Pb2SnMg2S5 (R3m)

Pb2SnMg2S5 was derived from Pb2SnHg2S5 (R3m; itself made from PbS by substitution) by replacing Hg by Mg.

PBEsol: plane-wave DFT (VASP), gave the structure
PET-MAD-S 1.6: machine-learned potential, relaxed for itself

Computing times, on virtual CPUs of a shared server
Method | k-points | One run
PBEsol (VASP) | 7×7×7 | 5.6 min on 1 CPU
PET-MAD-S 1.6 | n/a | under 1 s on 1 CPU
One run is the wall time to compute the 10-atom cell from scratch, at fixed geometry with those k-points, plus any analysis of its bands, orbitals and charges, which differs between methods.

Spin-orbit coupling is left out of the properties listed below, though the crystal holds Pb. The formation energy's elemental references include the S8 molecule.

Property | Method and value
Band gap (eV) | PBEsol gives 0.21
Formation energy (eV/atom) | PBEsol gives −0.850, PET-MAD-S 1.6 gives −0.998
Volume per atom (Å³) | PBEsol gives 22.03, PET-MAD-S 1.6 gives 22.63
Bulk modulus (GPa) | PET-MAD-S 1.6 gives 62

At 0 K, PET-MAD-S 1.6 finds no imaginary vibration in a supercell of 40 atoms.

The crystal is trigonal (R3m). Its primitive cell in extended XYZ format, in Å:
10
Lattice="-3.9373 0 0 1.9687 -3.4098 0 1.9687 1.1366 16.4065" pbc="T T T"
S 0 0 14.49
S 0 -2.273 11.726
S -1.969 -1.137 8.002
S 0 0 5.247
S 0 -2.273 1.559
Sn 0 -2.273 16.259
Mg 1.969 -1.137 13.094
Mg 0 -2.273 6.619
Pb 0 0 9.859
Pb -1.969 -1.137 3.38

Mg has 6 S at 2.65 to 2.67 Å; Sn has 6 S at 2.84 to 2.88 Å; Pb has 6 S at 2.91 to 2.94 Å.